Relaxed structures: HInO2

Films of HInO2 with (100) faces were cut to different thicknesses. Each has the bulk's composition, and bare surfaces. The in-plane lattice was held at the bulk's, and all atoms relaxed.

The (100) surface of HInO2 (Pmn21), 4.9 Å film, relaxed in PBEsol (Quantum ESPRESSO):
12
Lattice="4.5421 0 0 0 5.2809 0 0 0 16.2932" pbc="T T F"
H 0.976 2.807 6.381
O 2.099 1.785 6.465
O 0.209 3.534 6.465
In 1.194 0.021 6.624
O 4.378 0.727 8.147
In 3.292 2.555 8.147
O 2.497 4.499 8.147
H 3.48 5.252 8.147
In 1.194 0.021 9.67
O 2.099 1.785 9.828
O 0.209 3.534 9.828
H 0.976 2.807 9.912

The (100) surface of HInO2 (Pmn21), 6.6 Å film, relaxed in PBEsol (Quantum ESPRESSO):
16
Lattice="4.5421 0 0 0 5.2809 0 0 0 17.9399" pbc="T T F"
H 0.962 2.795 6.318
O 2.034 1.779 6.398
O 0.195 3.535 6.425
In 1.172 0.019 6.852
In 3.327 2.611 7.862
H 3.51 0.046 8.334
O 4.372 0.746 8.308
O 2.447 4.503 8.297
O 2.095 1.863 9.642
H 1.032 2.686 9.606
O 0.17 3.386 9.632
In 1.215 5.251 10.078
In 3.37 2.66 11.088
O 4.347 0.895 11.515
O 2.508 4.419 11.542
H 3.58 0.154 11.622

The (100) surface of HInO2 (Pmn21), 8.2 Å film, relaxed in PBEsol (Quantum ESPRESSO):
20
Lattice="4.5421 0 0 0 5.2809 0 0 0 19.5865" pbc="T T F"
H 0.98 2.807 6.379
O 2.088 1.806 6.454
O 0.204 3.534 6.47
In 1.196 0.032 6.687
In 3.331 2.601 8.054
H 3.508 0.021 8.213
O 4.402 0.717 8.2
O 2.458 4.537 8.192
O 2.174 1.907 9.793
H 0.966 2.717 9.793
O 0.098 3.351 9.793
In 1.199 5.279 9.793
H 3.508 0.021 11.374
O 4.402 0.717 11.386
O 2.458 4.537 11.395
In 3.331 2.601 11.533
In 1.196 0.032 12.899
O 2.088 1.806 13.132
O 0.204 3.534 13.116
H 0.98 2.807 13.207

The (100) surface of HInO2 (Pmn21), 9.9 Å film, relaxed in PBEsol (Quantum ESPRESSO):
24
Lattice="4.5421 0 0 0 5.2809 0 0 0 21.2331" pbc="T T F"
O 2.053 1.799 6.431
H 0.958 2.806 6.354
O 0.186 3.539 6.457
In 1.172 0.031 6.78
In 3.319 2.613 7.963
H 3.5 0.038 8.296
O 4.384 0.727 8.278
O 2.435 4.534 8.263
O 2.141 1.909 9.708
H 0.981 2.707 9.691
O 0.105 3.352 9.703
In 1.194 5.274 9.939
In 3.348 2.634 11.294
H 3.561 0.067 11.542
O 4.437 0.712 11.53
O 2.401 4.55 11.525
H 1.042 2.678 12.937
O 2.108 1.894 12.97
O 0.158 3.368 12.955
In 1.223 5.253 13.27
In 3.37 2.672 14.453
O 4.356 0.898 14.777
O 2.49 4.439 14.803
H 3.584 0.166 14.879
